Crystal record: Sc3Li4 (I4/mmm)

Sc3Li4 was built from Sc3Cu4 (I4/mmm) by replacing Cu by Li.

Structure relaxed by r2SCAN in our DFT code. Also run on that structure: BLYP (VASP). Relaxed separately: the hybrid HSE03 (our DFT code) and PBEsol (our DFT code).

Computing times, on virtual CPUs of a shared AMD EPYC server
Method | k-points | One run
r2SCAN (our DFT code) | 11×11×11 | 68 s on 1 CPU
PBEsol (our DFT code) | 11×11×11 | 41 s on 1 CPU
BLYP (VASP) | 11×11×11 | not given
MS-PBEl (VASP) | 11×11×11 | not given
r2SCAN (our DFT code, second run) | 11×11×11 | 39 s on 1 CPU
HSE03 (our DFT code) | 9×9×9 | 35 s on 8 CPUs
One run is the wall time to compute the 7-atom cell from scratch, at fixed geometry with those k-points, plus any analysis of its bands, orbitals and charges, which differs between methods.

HSE03 tends to make a metal's bands too wide and its moments too large, so a GGA is often nearer to measurement. HSE03 is the screened hybrid HSE with about the range that was first printed for it, which is shorter than HSE06's. The density of states is a broadened average over interpolated bands, and can be 20% or more from the value at the Fermi level itself.

The crystal is tetragonal (I4/mmm). Its primitive cell in POSCAR format:
Sc3Li4
1.0
0 -3.4667 0
-3.4667 0 0
1.7334 -1.7334 -12.5088
Sc Li
3 4
Direct
0 0 0
0.2897 0.7103 0.4206
0.7103 0.2897 0.5794
0.1322 0.8678 0.7355
0.8678 0.1322 0.2645
0.4246 0.5754 0.1508
0.5754 0.4246 0.8492

At 0 K, PBEsol finds no imaginary vibration at the zone centre. In r2SCAN it is unstable against its elements.

Property | Method and value
Formation energy (eV/atom) | r2SCAN gives 0.144, PBEsol gives 0.145
Volume per atom (Å³) | r2SCAN gives 21.48, HSE03 gives 21.46, PBEsol gives 20.63
Bulk modulus (GPa) | r2SCAN gives 29, PBEsol gives 29
Density of states at E_F (states/eV per atom) | r2SCAN gives 1.00, HSE03 gives 0.77, PBEsol gives 1.14, BLYP gives 1.16
Shear modulus (GPa) | r2SCAN gives 17, PBEsol gives 18
Debye temperature from elasticity (K) | r2SCAN gives 367, PBEsol gives 373
Highest phonon at Γ (cm⁻¹) | PBEsol gives 370

It has no band gap in r2SCAN, and the states at the Fermi level are mainly Sc d. It has none in HSE03 either. The machine-learned potential MACE-MPA-0 has no result, as it relaxes the crystal to another structure.